Relaxed structures: Y5Sc3Sb8

One point defect at a time was put into Y5Sc3Sb8: Y vacancy (site 2 of 3); Sc-on-Y antisite (site 2 of 3); Sb vacancy (next to 3 Sc and 3 Y). The perfect cell has 32 atoms. Its lattice was held, and the atoms relaxed.

A neutral Y vacancy (site 2 of 3) in Y5Sc3Sb8 (R-3m), 32-atom cell, relaxed in r2SCAN:
{"group": "R-3m", "cell": {"a": 8.623, "c": 42.082}, "sites": [["Sb", "6c", 0, 0, 0.1224], ["Sb", "6c", 0, 0, 0.3774], ["Sb", "18h", 0.0055, 0.5028, 0.623], ["Sb", "18h", 0.0157, 0.5079, 0.1244], ["Sc", "18h", 0.004, 0.502, 0.2488], ["Y", "3a", 0, 0, 0], ["Y", "6c", 0, 0, 0.2485], ["Y", "9d", 0, 0.5, 0.5], ["Y", "9e", 0, 0.5, 0]]}

A neutral Y vacancy (site 2 of 3) in Y5Sc3Sb8 (R-3m), 32-atom cell, relaxed in PBEsol:
{"group": "R-3m", "cell": {"a": 8.506, "c": 41.475}, "sites": [["Sb", "6c", 0, 0, 0.1224], ["Sb", "6c", 0, 0, 0.3776], ["Sb", "18h", 0.0042, 0.5021, 0.6227], ["Sb", "18h", 0.0227, 0.5114, 0.1251], ["Sc", "18h", 0.0025, 0.5013, 0.2491], ["Y", "3a", 0, 0, 0], ["Y", "6c", 0, 0, 0.2476], ["Y", "9d", 0, 0.5, 0.5], ["Y", "9e", 0, 0.5, 0]]}

A neutral Sc-on-Y antisite (site 2 of 3) in Y5Sc3Sb8 (R-3m), 32-atom cell, relaxed in r2SCAN:
{"group": "R-3m", "cell": {"a": 8.623, "c": 42.082}, "sites": [["Sb", "6c", 0, 0, 0.1226], ["Sb", "6c", 0, 0, 0.3775], ["Sb", "18h", 0.0052, 0.5026, 0.623], ["Sb", "18h", 0.0147, 0.5073, 0.1245], ["Sc", "3b", 0, 0, 0.5], ["Sc", "18h", 0.0003, 0.5002, 0.2498], ["Y", "3a", 0, 0, 0], ["Y", "6c", 0, 0, 0.2485], ["Y", "9d", 0, 0.5, 0.5], ["Y", "9e", 0, 0.5, 0]]}

A neutral Sc-on-Y antisite (site 2 of 3) in Y5Sc3Sb8 (R-3m), 32-atom cell, relaxed in PBEsol:
{"group": "R-3m", "cell": {"a": 8.506, "c": 41.475}, "sites": [["Sb", "6c", 0, 0, 0.1225], ["Sb", "6c", 0, 0, 0.3777], ["Sb", "18h", 0.0052, 0.5026, 0.6229], ["Sb", "18h", 0.0153, 0.5076, 0.1245], ["Sc", "3b", 0, 0, 0.5], ["Sc", "18h", 0.0001, 0.5001, 0.2499], ["Y", "3a", 0, 0, 0], ["Y", "6c", 0, 0, 0.2483], ["Y", "9d", 0, 0.5, 0.5], ["Y", "9e", 0, 0.5, 0]]}

A neutral Sb vacancy (next to 3 Sc and 3 Y) in Y5Sc3Sb8 (R-3m), 32-atom cell, relaxed in r2SCAN:
{"group": "R3m", "cell": {"a": 8.623, "c": 42.082}, "sites": [["Sb", "3a", 0, 0, 0.1267], ["Sb", "3a", 0, 0, 0.3722], ["Sb", "3a", 0, 0, 0.6267], ["Sb", "9b", 0.0067, 0.5033, 0.3735], ["Sb", "9b", 0.0067, 0.5034, 0.8735], ["Sb", "9b", 0.1692, 0.3385, 0.9596], ["Sb", "9b", 0.1713, 0.3426, 0.461], ["Sc", "9b", 0.167, 0.334, 0.3335], ["Sc", "9b", 0.172, 0.3439, 0.8324], ["Y", "3a", 0, 0, 0], ["Y", "3a", 0, 0, 0.2501], ["Y", "3a", 0, 0, 0.5003], ["Y", "3a", 0, 0, 0.7503], ["Y", "9b", 0.0016, 0.5008, 0.2505], ["Y", "9b", 0.1681, 0.3362, 0.083]]}

A neutral Sb vacancy (next to 3 Sc and 3 Y) in Y5Sc3Sb8 (R-3m), 32-atom cell, relaxed in PBEsol:
{"group": "R3m", "cell": {"a": 8.506, "c": 41.475}, "sites": [["Sb", "3a", 0, 0, 0.127], ["Sb", "3a", 0, 0, 0.3721], ["Sb", "3a", 0, 0, 0.6266], ["Sb", "9b", 0.0069, 0.5034, 0.3734], ["Sb", "9b", 0.0069, 0.5034, 0.8735], ["Sb", "9b", 0.1696, 0.3392, 0.9598], ["Sb", "9b", 0.1712, 0.3425, 0.4609], ["Sc", "9b", 0.1672, 0.3344, 0.3334], ["Sc", "9b", 0.1708, 0.3416, 0.8326], ["Y", "3a", 0, 0, 0.25], ["Y", "3a", 0, 0, 0.5003], ["Y", "3a", 0, 0, 0.7503], ["Y", "3a", 0, 0, 0], ["Y", "9b", 0.0002, 0.5001, 0.2503], ["Y", "9b", 0.1679, 0.3359, 0.0831]]}
